Relaxed structures: La2Ir3NiP4

One point defect at a time was put into La2Ir3NiP4: P vacancy (site 1 of 3); Ir vacancy (5-fold site). The perfect cell has 40 atoms. Its lattice was held, and the atoms relaxed.

La2Ir3NiP4 (P-4m2), relaxed in r2SCAN+SOC:
{"group": "P-4m2", "cell": {"a": 4.218, "c": 9.465}, "sites": [["Ir", "1b", 0.5, 0.5, 0], ["Ir", "2g", 0, 0.5, 0.6118], ["La", "2g", 0, 0.5, 0.2531], ["Ni", "1a", 0, 0, 0], ["P", "1c", 0.5, 0.5, 0.5], ["P", "1d", 0, 0, 0.5], ["P", "2g", 0, 0.5, 0.8697]]}

A neutral P vacancy (site 1 of 3) in La2Ir3NiP4 (P-4m2), 40-atom cell, relaxed in r2SCAN:
{"group": "I-4m2", "cell": {"a": 8.435, "c": 18.93}, "sites": [["Ir", "2a", 0, 0, 0], ["Ir", "2b", 0, 0, 0.5], ["Ir", "4f", 0, 0.5, 0.5002], ["Ir", "8i", 0, 0.2474, 0.1932], ["Ir", "8i", 0, 0.2507, 0.6939], ["La", "8i", 0, 0.2483, 0.3746], ["La", "8i", 0, 0.2497, 0.8721], ["Ni", "8g", 0.2338, 0.2338, 0], ["P", "2d", 0, 0.5, 0.75], ["P", "4e", 0, 0, 0.2537], ["P", "8h", 0.2438, 0.2562, 0.25], ["P", "8i", 0, 0.2494, 0.5647], ["P", "8i", 0, 0.2525, 0.0657]]}

A neutral P vacancy (site 1 of 3) in La2Ir3NiP4 (P-4m2), 40-atom cell, relaxed in PBEsol:
{"group": "I-4m2", "cell": {"a": 8.349, "c": 18.846}, "sites": [["Ir", "2a", 0, 0, 0], ["Ir", "2b", 0, 0, 0.5], ["Ir", "4f", 0, 0.5, 0.5002], ["Ir", "8i", 0, 0.2506, 0.193], ["Ir", "8i", 0, 0.2511, 0.6932], ["La", "8i", 0, 0.2487, 0.374], ["La", "8i", 0, 0.2487, 0.8725], ["Ni", "8g", 0.2423, 0.2423, 0], ["P", "2d", 0, 0.5, 0.75], ["P", "4e", 0, 0, 0.253], ["P", "8h", 0.2449, 0.2551, 0.25], ["P", "8i", 0, 0.2496, 0.5652], ["P", "8i", 0, 0.2509, 0.066]]}

A neutral P vacancy (site 1 of 3) in La2Ir3NiP4 (P-4m2), 40-atom cell, relaxed in r2SCAN+SOC:
{"group": "I-4m2", "cell": {"a": 8.435, "c": 18.93}, "sites": [["Ir", "2a", 0, 0, 0], ["Ir", "2b", 0, 0, 0.5], ["Ir", "4f", 0, 0.5, 0.5001], ["Ir", "8i", 0, 0.2472, 0.1928], ["Ir", "8i", 0, 0.2505, 0.6939], ["La", "8i", 0, 0.2486, 0.3744], ["La", "8i", 0, 0.2499, 0.8721], ["Ni", "8g", 0.2348, 0.2348, 0], ["P", "2d", 0, 0.5, 0.75], ["P", "4e", 0, 0, 0.2535], ["P", "8h", 0.2437, 0.2563, 0.25], ["P", "8i", 0, 0.2493, 0.5648], ["P", "8i", 0, 0.2523, 0.0657]]}

A neutral Ir vacancy (5-fold site) in La2Ir3NiP4 (P-4m2), 40-atom cell, relaxed in r2SCAN:
39
Lattice="0 8.4352 0 -8.4352 0 0 4.2176 4.2176 9.4649" pbc="T T T"
Ni -0.11 0.222 0.021
Ni -0.11 4 0.021
Ir -5.982 6.329 0.055
Ir -1.752 6.329 0.089
P -6.418 4.24 1.179
P -2.121 4.218 1.199
P -6.418 8.417 1.179
P -2.121 8.439 1.199
La -4.239 2.111 2.411
La -0.026 2.111 2.4
La -4.173 6.329 2.404
La 0.049 6.329 2.402
Ir -6.35 4.196 3.684
Ir -2.097 4.204 3.679
Ir -6.35 8.462 3.684
Ir -2.097 8.453 3.679
P -6.252 2.111 4.724
P -2.172 2.111 4.714
P -4.225 4.226 4.75
P -0.008 4.281 4.716
P -2.132 6.329 4.743
P 2.107 6.329 4.742
P -4.225 8.432 4.75
P -0.008 8.376 4.716
Ir -4.233 6.329 5.811
Ir -0.015 6.329 5.791
Ir -4.213 10.546 5.813
La -2.075 4.164 7.042
La -2.075 8.493 7.042
La 2.055 4.165 7.058
La 2.055 8.492 7.058
P -4.317 6.329 8.202
P -0.077 6.329 8.209
P -4.062 10.546 8.252
P 0.271 10.546 8.54
Ir -2.271 6.329 9.439
Ir 1.952 6.329 9.434
Ni -0.21 4.452 9.45
Ni -0.21 8.205 9.45

A neutral Ir vacancy (5-fold site) in La2Ir3NiP4 (P-4m2), 40-atom cell, relaxed in PBEsol:
39
Lattice="0 8.3488 0 -8.3488 0 0 4.1744 4.1744 9.423" pbc="T T T"
Ir -6.072 6.264 0.033
Ir -1.79 6.264 0.07
P -6.32 4.177 1.229
P -2.089 4.169 1.193
P -6.32 8.351 1.229
P -2.089 8.358 1.193
La -4.195 2.089 2.397
La -0.032 2.089 2.35
La -4.146 6.264 2.383
La 0.031 6.264 2.413
Ir -2.08 4.162 3.631
Ir -2.08 8.365 3.631
Ir -6.289 4.151 3.654
Ir -6.289 8.376 3.654
P -2.117 2.089 4.703
P -4.182 4.18 4.724
P -0.014 4.195 4.72
P -2.109 6.264 4.712
P 2.081 6.264 4.725
P -4.182 8.347 4.724
P -0.014 8.333 4.72
P -6.228 10.438 4.742
Ir -4.188 6.264 5.797
Ir -0.017 6.264 5.777
Ir -4.166 10.438 5.8
La -2.054 4.135 6.998
La 2.036 4.13 7.039
La -2.054 8.392 6.998
La 2.036 8.397 7.039
P -4.269 6.264 8.182
P -0.081 6.264 8.177
P -4.039 10.438 8.198
P 0.193 10.438 8.469
Ni -4.158 4.237 9.414
Ni -0.201 4.339 9.415
Ir -2.224 6.264 9.403
Ir 1.938 6.264 9.396
Ni -0.201 8.188 9.415
Ni -4.158 8.29 9.414

A neutral Ir vacancy (5-fold site) in La2Ir3NiP4 (P-4m2), 40-atom cell, relaxed in r2SCAN+SOC:
39
Lattice="0 8.4351 0 -8.4351 0 0 4.2175 4.2175 9.4648" pbc="T T T"
Ni -0.106 0.218 0.021
Ni -0.106 4.004 0.021
Ir -6.005 6.328 0.053
Ir -1.764 6.328 0.086
P -6.415 4.236 1.186
P -2.113 4.216 1.204
P -6.415 8.421 1.186
P -2.113 8.441 1.204
La -4.239 2.111 2.405
La -0.023 2.111 2.401
La -4.171 6.328 2.4
La 0.05 6.328 2.403
Ir -6.347 4.197 3.683
Ir -2.099 4.205 3.676
Ir -6.347 8.46 3.683
Ir -2.099 8.452 3.676
P -6.25 2.111 4.722
P -2.178 2.111 4.711
P -0.008 4.281 4.716
P -2.129 6.328 4.745
P 2.11 6.328 4.745
P -0.008 8.375 4.716
P -4.225 4.227 4.751
P -4.225 8.43 4.751
Ir -4.231 6.328 5.811
Ir -0.013 6.328 5.795
Ir -4.215 10.546 5.815
La -2.075 4.166 7.04
La -2.075 8.491 7.04
La 2.052 4.166 7.057
La 2.052 8.491 7.057
P -4.31 6.328 8.2
P -0.072 6.328 8.211
P -4.068 10.546 8.251
P 0.257 10.546 8.537
Ni -0.215 4.444 9.448
Ir -2.262 6.328 9.438
Ir 1.963 6.328 9.435
Ni -0.215 8.213 9.448
